Relaxed structures: CaMoO4

In CaMoO4, every Ca atom was replaced by Mg or Zn. Each began in the structure of CaMoO4, and the atoms and the lattice relaxed within its symmetry.

CaMoO4 (I41/a), relaxed in vdW-DF3-opt2 (Quantum ESPRESSO):
{"group": "I4_1/a", "origin": 2, "cell": {"a": 5.221, "c": 11.369}, "sites": [["Ca", "4a", 0, 0.25, 0.125], ["Mo", "4b", 0, 0.25, 0.625], ["O", "16f", 0.1521, 0.4939, 0.7104]]}

MgMoO4 (I41/a), unstable to distortion according to a learned potential, relaxed in vdW-DF3-opt2 (Quantum ESPRESSO):
{"group": "I4_1/a", "origin": 2, "cell": {"a": 4.943, "c": 10.747}, "sites": [["Mg", "4b", 0, 0.25, 0.625], ["Mo", "4a", 0, 0.25, 0.125], ["O", "16f", 0.1771, 0.005, 0.7883]]}

MgMoO4 (I41/a), unstable to distortion according to a learned potential, relaxed in HSE06 (our DFT code):
{"group": "I4_1/a", "origin": 2, "cell": {"a": 4.9, "c": 10.98}, "sites": [["Mg", "4a", 0, 0.25, 0.125], ["Mo", "4b", 0, 0.25, 0.625], ["O", "16f", 0.1806, 0.0029, 0.293]]}

ZnMoO4 (I41/a), relaxed in PBEsol (our DFT code):
{"group": "I4_1/a", "origin": 2, "cell": {"a": 4.785, "c": 11.582}, "sites": [["Mo", "4b", 0, 0.25, 0.625], ["O", "16f", 0.2139, 0.4972, 0.7001], ["Zn", "4a", 0, 0.25, 0.125]]}

ZnMoO4 (I41/a), relaxed in vdW-DF3-opt2 (Quantum ESPRESSO):
{"group": "I4_1/a", "origin": 2, "cell": {"a": 4.814, "c": 11.63}, "sites": [["Mo", "4b", 0, 0.25, 0.625], ["O", "16f", 0.2118, 0.4979, 0.7006], ["Zn", "4a", 0, 0.25, 0.125]]}
